Trigonal TiNiCuAl from first principles

This crystal was modelled from ZrNiCuAl (P-3m1) by replacing Zr by Hf, then replacing Hf by Ti.

Method
We optimised the atoms and lattice with plane-wave r2SCAN in our DFT code, keeping the symmetry. For comparison we relaxed it with the hybrid HSE06 (our DFT code) and PBEsol (our DFT code).

Computing times, on virtual CPUs of a shared AMD EPYC server
Method | k-points | One run
r2SCAN (our DFT code) | 11×11×5 | 68 s on 1 CPU
r2SCAN (VASP) | 11×11×5 | not given
PBEsol (our DFT code) | 11×11×5 | 36 s on 1 CPU
TM (VASP) | 11×11×5 | not given
r2SCAN+rVV10 (our DFT code) | 11×11×5 | 43 s on 1 CPU
HSE06 (our DFT code) | 9×9×4 | 78 s on 6 CPUs
RPA@r2SCAN (VASP) | n/a | not given
PBEsol+DMFT (w2dynamics) | 12×12×6 | not given
One run is the wall time to compute the 8-atom cell from scratch, at fixed geometry with those k-points, plus any analysis of its bands, orbitals and charges, which differs between methods. The RPA's time for a cell covers about twenty starts of its program, on the primitive cell and several k-meshes, which count as one run. DMFT's k-points and times are for primitive cells, which can have fewer atoms, and one run covers its bands and all the iterations of its loop.

The properties listed below are for a state with no moment on Ni. HSE06 tends to make a metal's bands too wide and its moments too large, so a GGA is often nearer to measurement. The density of states is a broadened average over interpolated bands, and can be 20% or more from the value at the Fermi level itself.

Properties
Property | Method and value
Formation energy (eV/atom) | r2SCAN gives −0.442, HSE06 gives −0.410, PBEsol gives −0.438
Volume per atom (Å³) | r2SCAN gives 13.46, HSE06 gives 13.51, PBEsol gives 13.31
Bulk modulus (GPa) | PBEsol gives 156
Density of states at E_F (states/eV per atom) | r2SCAN gives 0.48, HSE06 gives 0.37, PBEsol gives 0.53
Shear modulus (GPa) | PBEsol gives 78
Debye temperature from elasticity (K) | PBEsol gives 500

It has no band gap in r2SCAN, and the states at the Fermi level are mainly Ti d and Ni d. It has none in HSE06 either. The machine-learned potential SevenNet-0 disagrees on the shear modulus, giving 34 GPa. Dynamical mean-field theory (PBEsol+DMFT in w2dynamics; U = 8.5 eV and J = 0.93 eV on Ni d; U = 3.7 eV and J = 0.57 eV on Ti d) describes the paramagnet at 600 K. Such results depend on U and J. The paramagnet is a Fermi liquid. It has a mass enhancement of 1.2 and no large unscreened d moment.

Stability
At 0 K, PBEsol finds no imaginary vibration at the zone centre, though the machine-learned potential SevenNet-0 finds a vibration that is very soft or unstable. The RPA's numerical error is about 5 meV per atom in a crystal with a clear gap and 15 in one without, or at times three times that, so it doesn't resolve smaller differences. Its formation energies count from magnetic elements whose own energies can be 0.1 to 0.2 eV per atom off. In RPA@r2SCAN (VASP), at the r2SCAN geometry, this crystal's formation energy from the elements is −0.396 eV/atom.

Structure
data_TiNiCuAl
_symmetry_space_group_name_H-M 'P-3m1'
_symmetry_Int_Tables_number 164
_cell_length_a 4.051
_cell_length_b 4.051
_cell_length_c 7.578
_cell_angle_alpha 90
_cell_angle_beta 90
_cell_angle_gamma 120
loop_
_atom_site_label
_atom_site_fract_x
_atom_site_fract_y
_atom_site_fract_z
Al1 0 0 0
Al2 0 0 0.5
Ni1 0.6667 0.3333 0.0861
Cu1 0.6667 0.3333 0.4135
Ti1 0.3333 0.6667 0.2377